Relaxed structures: YTa3N6

In YTa3N6, one N atom in 24 (site 6 of 6) was replaced by P or As. All runs used one cell of 40 atoms, in which the atoms and the lattice relaxed.

YTa3N6 (P21/m), relaxed in HSE06:
{"group": "P2_1/m", "cell": {"a": 8.504, "b": 3.146, "c": 8.832, "beta": 107.63}, "sites": [["N", "2e", 0.0738, 0.25, 0.408], ["N", "2e", 0.1385, 0.75, 0.9484], ["N", "2e", 0.2489, 0.25, 0.7257], ["N", "2e", 0.308, 0.25, 0.2326], ["N", "2e", 0.3864, 0.75, 0.5323], ["N", "2e", 0.4716, 0.75, 0.0947], ["Ta", "2e", 0.1642, 0.75, 0.5852], ["Ta", "2e", 0.3195, 0.25, 0.9904], ["Ta", "2e", 0.4861, 0.75, 0.3274], ["Y", "2e", 0.0771, 0.75, 0.1953]]}

YTa3N6 (P21/m), relaxed in PBEsol:
{"group": "P2_1/m", "cell": {"a": 8.476, "b": 3.136, "c": 8.819, "beta": 107.68}, "sites": [["N", "2e", 0.0755, 0.25, 0.4077], ["N", "2e", 0.1369, 0.75, 0.9483], ["N", "2e", 0.2495, 0.25, 0.7274], ["N", "2e", 0.3073, 0.25, 0.2335], ["N", "2e", 0.385, 0.75, 0.5293], ["N", "2e", 0.4714, 0.75, 0.0943], ["Ta", "2e", 0.1645, 0.75, 0.5841], ["Ta", "2e", 0.3187, 0.25, 0.99], ["Ta", "2e", 0.4862, 0.75, 0.3275], ["Y", "2e", 0.0766, 0.75, 0.1959]]}

P substituting for N (site 6 of 6) in YTa3N6 (P21/m), 1 in 24, relaxed in HSE06:
40
Lattice="0 -6.363 0 8.5676 0 -0.0081 -2.7072 3.1815 8.5092" pbc="T T T"
Ta 5.753 -3.977 0.149
Ta 5.76 -0.795 0.061
N 7.214 -5.576 0.478
N 7.214 -2.378 0.478
N 3.761 -3.977 0.815
N 3.766 -0.795 0.776
Y 0.165 -3.977 1.705
Y 0.182 -0.795 1.67
N 1.999 -5.568 1.932
N 1.999 -2.386 1.932
N 5.707 -3.977 2.312
N 5.602 -0.795 2.266
Ta 3.308 -3.977 2.794
Ta 3.278 -0.795 2.789
N -0.454 -2.374 3.443
Ta 6.084 -2.327 3.414
Ta 6.084 0.736 3.414
N -0.454 0.783 3.443
N 3.973 -2.371 3.894
N 3.973 0.78 3.894
N 1.922 -3.977 4.447
N 1.879 -0.795 4.51
Ta 0.002 -3.977 4.945
Ta -0.179 -0.795 4.971
N 6.373 -0.795 4.956
P 6.135 -3.977 5.172
Ta 2.582 -2.365 5.737
Ta 2.582 0.774 5.737
N 0.275 -2.397 6.127
N 0.275 0.806 6.127
N 3.818 -0.795 6.522
N 3.743 2.386 6.523
Y 5.679 -2.305 7.027
Y 5.679 0.715 7.027
N 2.082 -2.357 7.73
N 2.082 0.767 7.73
N -1.383 -0.795 8.061
N -1.369 2.386 8.1
Ta 0.057 -2.398 8.457
Ta 0.057 0.807 8.457

P substituting for N (site 6 of 6) in YTa3N6 (P21/m), 1 in 24, relaxed in PBEsol:
40
Lattice="0 -6.3418 0 8.5288 0 -0.0079 -2.6949 3.1709 8.4801" pbc="T T T"
Ta 5.738 -3.964 0.145
Ta 5.749 -0.793 0.06
N 7.192 -5.555 0.491
N 7.192 -2.372 0.491
N 3.745 -3.964 0.791
N 3.752 -0.793 0.759
Y 0.167 -3.964 1.706
Y 0.182 -0.793 1.676
N 1.992 -5.551 1.938
N 1.992 -2.377 1.938
N 5.553 -0.793 2.244
N 5.649 -3.964 2.299
Ta 3.296 -3.964 2.772
Ta 3.266 -0.793 2.769
N -0.437 -2.369 3.439
Ta 6.049 -2.316 3.409
Ta 6.049 0.73 3.409
N -0.437 0.784 3.439
N 3.959 -2.363 3.914
N 3.959 0.778 3.914
N 1.91 -3.964 4.419
N 1.862 -0.793 4.475
Ta -0.015 -3.964 4.918
N 6.321 -0.793 4.945
Ta -0.172 -0.793 4.96
P 6.079 -3.964 5.152
Ta 2.584 -2.36 5.702
Ta 2.584 0.775 5.702
N 0.242 -2.391 6.136
N 0.242 0.805 6.136
N 3.82 -0.793 6.492
N 3.767 2.378 6.489
Y 5.666 -2.296 7.003
Y 5.666 0.711 7.003
N 2.082 -2.353 7.69
N 2.082 0.767 7.69
N -1.385 -0.793 8.046
N -1.379 2.378 8.073
Ta 0.059 -2.389 8.404
Ta 0.059 0.803 8.404

P substituting for N (site 6 of 6) in YTa3N6 (P21/m), 1 in 24, relaxed in r2SCAN:
40
Lattice="0 -6.3729 0 8.5909 0 -0.0103 -2.7168 3.1865 8.5401" pbc="T T T"
Ta 5.779 -0.797 0.062
Ta 5.769 -3.983 0.154
N 7.238 -5.585 0.465
N 7.238 -2.381 0.465
N 3.773 -3.983 0.83
N 3.778 -0.797 0.788
Y 0.149 -3.983 1.713
Y 0.17 -0.797 1.679
N 1.992 -5.578 1.937
N 1.992 -2.388 1.937
N 5.762 -3.983 2.31
N 5.646 -0.797 2.266
Ta 3.303 -3.983 2.807
Ta 3.279 -0.797 2.798
Ta 6.102 -2.331 3.429
Ta 6.102 0.738 3.429
N -0.455 -2.377 3.457
N -0.455 0.784 3.457
N 3.982 -2.375 3.896
N 3.982 0.782 3.896
N 1.922 -3.983 4.462
N 1.881 -0.797 4.523
Ta 0 -3.983 4.961
Ta -0.176 -0.797 4.989
N 6.389 -0.797 4.979
P 6.152 -3.983 5.186
Ta 2.584 -2.368 5.764
Ta 2.584 0.775 5.764
N 0.268 -2.4 6.151
N 0.268 0.807 6.151
N 3.824 -0.797 6.536
N 3.749 2.39 6.541
Y 5.698 -2.307 7.044
Y 5.698 0.714 7.044
N 2.085 -2.36 7.758
N 2.085 0.766 7.758
N -1.384 -0.797 8.094
N -1.372 2.39 8.13
Ta 0.052 -2.401 8.492
Ta 0.052 0.808 8.492

As substituting for N (site 6 of 6) in YTa3N6 (P21/m), 1 in 24, relaxed in HSE06 (doubtful: the cells may differ in a second way, such as a distortion that only some of them made, so their differences needn't come from the stated change):
40
Lattice="0.0284 -6.3434 0.0296 8.5976 -0.0382 -0.0899 -2.812 3.1451 8.8893" pbc="T T T"
Ta 5.73 -0.797 0.13
Ta 2.761 -5.629 0.157
Ta 5.78 -3.983 0.2
Ta 2.713 -2.415 0.152
N 7.258 -5.557 0.309
N 7.249 -2.382 0.298
N 3.786 -3.961 1.028
N 3.771 -0.774 1.008
Y -0.001 -3.9 1.742
Y -0.033 -0.721 1.719
N 1.832 -5.492 2.017
N 1.821 -2.336 2.005
N 6.147 -4.019 2.199
N 6.109 -0.792 2.166
Ta 3.094 -4.143 2.947
Ta 3.003 -0.971 3.027
Ta 6.151 -2.46 3.281
N -0.453 0.867 3.547
N 4.081 -2.422 3.614
N -0.426 -2.323 3.56
Ta 6.098 0.552 3.619
N 4.043 0.71 3.628
N 2.002 -3.983 4.777
N 1.903 -0.852 4.776
Ta 0.042 -4.169 5.028
Ta -0.154 -0.972 5.122
N 6.392 -0.71 5.089
As 6.108 -3.879 5.324
Ta 2.409 -2.422 6.209
Ta 2.427 0.732 6.247
N 0.289 -2.441 6.295
N 0.272 0.735 6.251
N 3.677 -0.826 6.814
N 3.561 2.326 6.852
Y 5.642 -2.266 7.348
Y 5.672 0.765 7.293
N 1.92 -2.391 8.171
N 1.882 0.73 8.169
N -1.444 -0.738 8.447
N -1.442 2.397 8.484

As substituting for N (site 6 of 6) in YTa3N6 (P21/m), 1 in 24, relaxed in r2SCAN (second run) (doubtful: the cells may differ in a second way, such as a distortion that only some of them made, so their differences needn't come from the stated change):
40
Lattice="0.0281 -6.358 0.0308 8.6231 -0.0377 -0.0913 -2.8213 3.1506 8.9188" pbc="T T T"
Ta 2.729 -2.416 0.149
Ta 5.746 -0.796 0.137
Ta 2.762 -5.636 0.162
Ta 5.797 -3.992 0.209
N 7.278 -5.568 0.305
N 7.273 -2.39 0.29
N 3.795 -3.963 1.042
N 3.783 -0.774 1.015
Y -0.001 -3.909 1.75
Y -0.036 -0.725 1.723
N 1.834 -5.505 2.024
N 1.819 -2.335 2.011
N 6.17 -4.028 2.206
N 6.134 -0.795 2.173
Ta 3.095 -4.155 2.967
Ta 2.998 -0.977 3.041
Ta 6.163 -2.469 3.297
N 4.092 -2.428 3.614
N -0.429 -2.326 3.573
Ta 6.113 0.552 3.633
N 4.06 0.708 3.629
N -0.453 0.869 3.559
N 2.009 -3.996 4.791
N 1.909 -0.853 4.791
Ta 0.044 -4.179 5.047
Ta -0.154 -0.975 5.138
N 6.41 -0.71 5.113
As 6.128 -3.893 5.337
Ta 2.416 -2.429 6.237
N 0.283 -2.45 6.312
N 0.263 0.737 6.279
Ta 2.435 0.732 6.274
N 3.687 -0.83 6.83
N 3.573 2.332 6.87
Y 5.696 0.761 7.311
Y 5.664 -2.274 7.362
N 1.921 -2.395 8.199
N 1.889 0.731 8.197
N -1.441 -0.746 8.476
N -1.45 2.405 8.506
